Hexagonal NbSnS2Se2 from first principles

NbSnS2Se2 was modelled from NbWS2Se2 (P-6m2; itself made from WSe2 by substitution) by replacing W by Sn.

How was it computed?
PBE+D3(BJ): plane-wave DFT, gave the structure

Computing times, on virtual CPUs of a shared Intel Xeon (Granite Rapids) server
Method | k-points | One run
PBE+D3(BJ) | 14×14×3 | 68 s on 1 CPU
One run is the wall time to compute the 6-atom cell from scratch, at fixed geometry with those k-points, plus any analysis of its bands, orbitals and charges, which differs between methods.

A machine-learned potential finds that this structure, once disturbed, distorts and gains at least 121 meV per atom. The density of states is a broadened average over interpolated bands, and can be 20% or more from the value at the Fermi level itself. The formation energy's elemental references include the S8 molecule.

Where are the atoms?
The crystal is hexagonal, P-6m2 (No. 187), with a = 3.510 Å, c = 12.011 Å. Its sites are S 2i (2/3, 1/3, 0.1357); Se 2h (1/3, 2/3, 0.3628); Nb 1f (2/3, 1/3, 1/2); Sn 1c (1/3, 2/3, 0).

What does the calculation predict?
Property | PBE+D3(BJ)
Formation energy (eV/atom) | −0.551
Volume per atom (Å³) | 21.36
Density of states at E_F (states/eV per atom) | 0.49

It has no band gap in PBE+D3(BJ), and the states at the Fermi level are mainly Nb d and Se p.